Crystal record: KFe2F7 (Cmmm)

The starting structure is that of KTi2F7 (Cmmm), with Ti replaced by Fe.

Method
VASP relaxed the atoms and the lattice in PBE+U, with PBE PAW potentials (F, K_sv, Fe_pv), a 520 eV cutoff, Gaussian smearing of 0.05 eV, U = 5.3 eV on Fe d and 4×4×3 k-points along the computed cell's own vectors. r2SCAN was run once at that geometry, with no U, from the same starting spins. The spins are collinear and spin–orbit coupling is left out, so no moment has an orbital part. An atom's moment is the part within a sphere round it, so the atoms' moments needn't add up to the cell's. In a test, such moments on V to Ni lay typically 0.2 to 0.4 μB from measured ordered moments. In a test, a search of spin orders like the one below ended with antiparallel spins for three in four known antiferromagnets, and with parallel ones for seven in eight ferromagnets.

Computing times, on virtual CPUs of a shared server
Method | k-points | Work | Runs | Total CPU time
PBE+U (VASP) | 4×4×3 | 1 cell of 20 atoms, relaxed | 8 | 2.9 h
r2SCAN (VASP) | 4×4×3 | 1 cell of 20 atoms, fixed geometry | 1 | 58 min
A total includes any relaxation, mostly from another method's geometry, and further runs for band edges, spin states, other properties or references, whose cells and meshes can differ.

The PBE+U formation energy is against the pure elements, each relaxed by the same method but with no U on Fe. It includes the fitted corrections of Wang et al. (2021) that the Materials Project uses: −0.462 eV for each F and −2.256 eV for each Fe. In a test on known compounds, such values lay typically 0.05 eV per atom from measured enthalpies, and over 0.18 in one case of ten. It doesn't show whether the crystal is stable against other compounds.

Structure
The crystal is orthorhombic (Cmmm). Its 20-atom cell in JSON:
{"lattice_angstrom": [[3.1833, -5.3, 0.0], [3.1833, 5.3, 0.0], [0.0, 0.0, 7.8531]], "species": ["F", "F", "F", "F", "F", "F", "F", "F", "F", "F", "F", "F", "F", "F", "K", "K", "Fe", "Fe", "Fe", "Fe"], "fractional": [[0.9562, 0.663, 0.25], [0.6971, 0.3029, 0.0], [0.663, 0.9562, 0.25], [0.5, 0.5, 0.25], [0.337, 0.0438, 0.25], [0.3029, 0.6971, 0.0], [0.0438, 0.337, 0.25], [0.9562, 0.663, 0.75], [0.6971, 0.3029, 0.5], [0.663, 0.9562, 0.75], [0.5, 0.5, 0.75], [0.337, 0.0438, 0.75], [0.3029, 0.6971, 0.5], [0.0438, 0.337, 0.75], [0.0, 0.0, 0.0], [0.0, 0.0, 0.5], [0.6903, 0.3097, 0.25], [0.3097, 0.6903, 0.25], [0.6903, 0.3097, 0.75], [0.3097, 0.6903, 0.75]]}

Spin moments in μB, in the same order of atoms:
PBE+U: 0.01 0.00 −0.01 0.00 0.01 0.00 −0.01 −0.01 0.00 0.01 0.00 −0.01 0.00 0.01 0.00 0.00 4.41 −4.41 −4.41 4.41
r2SCAN: 0.02 0.00 −0.02 0.00 0.02 0.00 −0.02 −0.02 0.00 0.02 0.00 −0.02 0.00 0.02 0.00 0.00 4.25 −4.25 −4.25 4.25

Results
Net spin moment of the 20-atom cell: PBE+U gives 0.00 μB, r2SCAN gives 0.00 μB
Formation energy: PBE+U gives −2.735 eV/atom
Volume: PBE+U gives 13.25 Å³ per atom

In PBE+U the state given has antiparallel spins that cancel, and a gap at the computed k-points. Its spins started with sizes of 5 μB on Fe. The cell was doubled to hold this order. The crystal was first relaxed from a start with parallel spins, and two other patterns of signs were then tried at that geometry. The lower lay 84 meV per atom of Fe below the first state, so it was relaxed in its turn and is the one given. The first had parallel spins, with a net moment of 20.00 μB for this cell. An order that wasn't tried may lie lower. The relaxation kept the symmetry of the atoms and their starting spins. Any distortions of under 0.02 Å were then averaged out.